Relaxed structures: AgInS2

In AgInS2, one In atom in 8 was replaced by Al, Si or Ge. All runs used one cell of 32 atoms, in which the atoms and the lattice relaxed.

AgInS2 (I-42d), relaxed in TM (VASP):
{"group": "I-42d", "cell": {"a": 5.899, "c": 11.161}, "sites": [["Ag", "4a", 0, 0, 0], ["In", "4b", 0, 0, 0.5], ["S", "8d", 0.2398, 0.25, 0.625]]}

Al substituting for In in AgInS2 (I-42d), 1 in 8, relaxed in r2SCAN (our DFT code):
{"group": "I-4", "cell": {"a": 8.312, "c": 22.387}, "sites": [["Ag", "4e", 0, 0, 0.2448], ["Ag", "4f", 0, 0.5, 0.5022], ["Ag", "8g", 0.2426, 0.2487, 0.6225], ["Al", "2b", 0, 0, 0.5], ["In", "2a", 0, 0, 0], ["In", "2c", 0, 0.5, 0.25], ["In", "2d", 0, 0.5, 0.75], ["In", "8g", 0.2425, 0.2474, 0.3769], ["S", "8g", 0.0029, 0.2521, 0.3114], ["S", "8g", 0.0043, 0.7544, 0.0623], ["S", "8g", 0.0081, 0.7734, 0.5567], ["S", "8g", 0.0083, 0.2603, 0.8158]]}

Al substituting for In in AgInS2 (I-42d), 1 in 8, relaxed in PBEsol (our DFT code):
{"group": "I-4", "cell": {"a": 8.175, "c": 22.432}, "sites": [["Ag", "4e", 0, 0, 0.2452], ["Ag", "4f", 0, 0.5, 0.5014], ["Ag", "8g", 0.2421, 0.2469, 0.6226], ["Al", "2b", 0, 0, 0.5], ["In", "2a", 0, 0, 0], ["In", "2c", 0, 0.5, 0.25], ["In", "2d", 0, 0.5, 0.75], ["In", "8g", 0.244, 0.2476, 0.3767], ["S", "8g", 0.0004, 0.7513, 0.0625], ["S", "8g", 0.0005, 0.2485, 0.3114], ["S", "8g", 0.0031, 0.2566, 0.8157], ["S", "8g", 0.0049, 0.7689, 0.5568]]}

Al substituting for In in AgInS2 (I-42d), 1 in 8, relaxed in TM (VASP):
{"group": "I-4", "cell": {"a": 8.308, "c": 22.064}, "sites": [["Ag", "4e", 0, 0, 0.2417], ["Ag", "4f", 0, 0.5, 0.5041], ["Ag", "8g", 0.242, 0.2473, 0.622], ["Al", "2b", 0, 0, 0.5], ["In", "2a", 0, 0, 0], ["In", "2c", 0, 0.5, 0.25], ["In", "2d", 0, 0.5, 0.75], ["In", "8g", 0.2404, 0.2476, 0.377], ["S", "8g", 0.0014, 0.2495, 0.3105], ["S", "8g", 0.0033, 0.7526, 0.0621], ["S", "8g", 0.0077, 0.2613, 0.8169], ["S", "8g", 0.0078, 0.7736, 0.5565]]}

Al substituting for In in AgInS2 (I-42d), 1 in 8, relaxed in r2SCAN+D3(BJ) (our DFT code):
{"group": "I-4", "cell": {"a": 8.267, "c": 22.256}, "sites": [["Ag", "4e", 0, 0, 0.2445], ["Ag", "4f", 0, 0.5, 0.5027], ["Ag", "8g", 0.2423, 0.2485, 0.6224], ["Al", "2b", 0, 0, 0.5], ["In", "2a", 0, 0, 0], ["In", "2c", 0, 0.5, 0.25], ["In", "2d", 0, 0.5, 0.75], ["In", "8g", 0.2423, 0.2477, 0.3769], ["S", "8g", 0.0023, 0.2514, 0.3113], ["S", "8g", 0.0035, 0.7536, 0.0623], ["S", "8g", 0.0077, 0.26, 0.8159], ["S", "8g", 0.0079, 0.773, 0.5567]]}

Si substituting for In in AgInS2 (I-42d), 1 in 8, relaxed in r2SCAN (our DFT code):
{"group": "I-4", "cell": {"a": 8.323, "c": 22.454}, "sites": [["Ag", "4e", 0, 0, 0.2402], ["Ag", "4f", 0, 0.5, 0.5001], ["Ag", "8g", 0.2461, 0.2465, 0.6231], ["In", "2a", 0, 0, 0], ["In", "2c", 0, 0.5, 0.25], ["In", "2d", 0, 0.5, 0.75], ["In", "8g", 0.2371, 0.2483, 0.3766], ["S", "8g", 0.0006, 0.2477, 0.3101], ["S", "8g", 0.0042, 0.7851, 0.5538], ["S", "8g", 0.0049, 0.7533, 0.0616], ["S", "8g", 0.0086, 0.2639, 0.8185], ["Si", "2b", 0, 0, 0.5]]}

Si substituting for In in AgInS2 (I-42d), 1 in 8, relaxed in PBEsol (our DFT code):
{"group": "I-4", "cell": {"a": 8.176, "c": 22.515}, "sites": [["Ag", "4e", 0, 0, 0.2411], ["Ag", "4f", 0, 0.5, 0], ["Ag", "8g", 0.243, 0.2437, 0.6225], ["In", "2a", 0, 0, 0], ["In", "2c", 0, 0.5, 0.25], ["In", "2d", 0, 0.5, 0.75], ["In", "8g", 0.2395, 0.249, 0.3762], ["S", "8g", 0.0004, 0.7507, 0.062], ["S", "8g", 0.0014, 0.7559, 0.3101], ["S", "8g", 0.0022, 0.7798, 0.5538], ["S", "8g", 0.0022, 0.2599, 0.8181], ["Si", "2b", 0, 0, 0.5]]}

Si substituting for In in AgInS2 (I-42d), 1 in 8, relaxed in TM (VASP):
{"group": "I-4", "cell": {"a": 8.313, "c": 22.074}, "sites": [["Ag", "4e", 0, 0, 0.2311], ["Ag", "4f", 0, 0.5, 0.5041], ["Ag", "8g", 0.238, 0.7493, 0.3777], ["In", "2a", 0, 0, 0], ["In", "2c", 0, 0.5, 0.25], ["In", "2d", 0, 0.5, 0.75], ["In", "8g", 0.2324, 0.2476, 0.3756], ["S", "8g", 0.0007, 0.7593, 0.3067], ["S", "8g", 0.0033, 0.7858, 0.5544], ["S", "8g", 0.0061, 0.2689, 0.8218], ["S", "8g", 0.0069, 0.7498, 0.061], ["Si", "2b", 0, 0, 0.5]]}

Si substituting for In in AgInS2 (I-42d), 1 in 8, relaxed in r2SCAN+D3(BJ) (our DFT code):
{"group": "I-4", "cell": {"a": 8.274, "c": 22.325}, "sites": [["Ag", "4e", 0, 0, 0.2396], ["Ag", "4f", 0, 0.5, 0.5017], ["Ag", "8g", 0.2456, 0.2462, 0.6227], ["In", "2a", 0, 0, 0], ["In", "2c", 0, 0.5, 0.25], ["In", "2d", 0, 0.5, 0.75], ["In", "8g", 0.2364, 0.2488, 0.3765], ["S", "8g", 0.0005, 0.7534, 0.3098], ["S", "8g", 0.0042, 0.752, 0.0614], ["S", "8g", 0.0043, 0.7846, 0.554], ["S", "8g", 0.008, 0.2638, 0.8188], ["Si", "2b", 0, 0, 0.5]]}

Ge substituting for In in AgInS2 (I-42d), 1 in 8, relaxed in r2SCAN (our DFT code):
{"group": "I-4", "cell": {"a": 8.326, "c": 22.583}, "sites": [["Ag", "4e", 0, 0, 0.2481], ["Ag", "4f", 0, 0.5, 0.5017], ["Ag", "8g", 0.2433, 0.2465, 0.6227], ["Ge", "2b", 0, 0, 0.5], ["In", "2a", 0, 0, 0], ["In", "2c", 0, 0.5, 0.25], ["In", "2d", 0, 0.5, 0.75], ["In", "8g", 0.2493, 0.7503, 0.1249], ["S", "8g", 0.0025, 0.2572, 0.8137], ["S", "8g", 0.0046, 0.7553, 0.0624], ["S", "8g", 0.0061, 0.2545, 0.3123], ["S", "8g", 0.009, 0.7631, 0.5592]]}

Ge substituting for In in AgInS2 (I-42d), 1 in 8, relaxed in PBEsol (our DFT code):
{"group": "I-4", "cell": {"a": 8.19, "c": 22.611}, "sites": [["Ag", "4e", 0, 0, 0.2479], ["Ag", "4f", 0, 0.5, 0.5008], ["Ag", "8g", 0.2426, 0.245, 0.6227], ["Ge", "2b", 0, 0, 0.5], ["In", "2a", 0, 0, 0], ["In", "2c", 0, 0.5, 0.25], ["In", "2d", 0, 0.5, 0.75], ["In", "8g", 0.249, 0.2494, 0.875], ["S", "8g", 0.0008, 0.7522, 0.0626], ["S", "8g", 0.0023, 0.7462, 0.8138], ["S", "8g", 0.0032, 0.2506, 0.3122], ["S", "8g", 0.0058, 0.759, 0.5591]]}

Ge substituting for In in AgInS2 (I-42d), 1 in 8, relaxed in TM (VASP):
{"group": "I-4", "cell": {"a": 8.321, "c": 22.259}, "sites": [["Ag", "4e", 0, 0, 0.2463], ["Ag", "4f", 0, 0.5, 0.5022], ["Ag", "8g", 0.2384, 0.2426, 0.6207], ["Ge", "2b", 0, 0, 0.5], ["In", "2a", 0, 0, 0], ["In", "2c", 0, 0.5, 0.25], ["In", "2d", 0, 0.5, 0.75], ["In", "8g", 0.2467, 0.7515, 0.1256], ["S", "8g", 0.0021, 0.7543, 0.0624], ["S", "8g", 0.0023, 0.7425, 0.8146], ["S", "8g", 0.0057, 0.2528, 0.312], ["S", "8g", 0.0131, 0.7644, 0.5581]]}

Ge substituting for In in AgInS2 (I-42d), 1 in 8, relaxed in r2SCAN+D3(BJ) (our DFT code):
{"group": "I-4", "cell": {"a": 8.283, "c": 22.445}, "sites": [["Ag", "4e", 0, 0, 0.2479], ["Ag", "4f", 0, 0.5, 0.5018], ["Ag", "8g", 0.2431, 0.2461, 0.6225], ["Ge", "2b", 0, 0, 0.5], ["In", "2a", 0, 0, 0], ["In", "2c", 0, 0.5, 0.25], ["In", "2d", 0, 0.5, 0.75], ["In", "8g", 0.2492, 0.7504, 0.1249], ["S", "8g", 0.0015, 0.2568, 0.8138], ["S", "8g", 0.004, 0.7548, 0.0624], ["S", "8g", 0.0056, 0.2539, 0.3123], ["S", "8g", 0.0089, 0.7628, 0.5591]]}
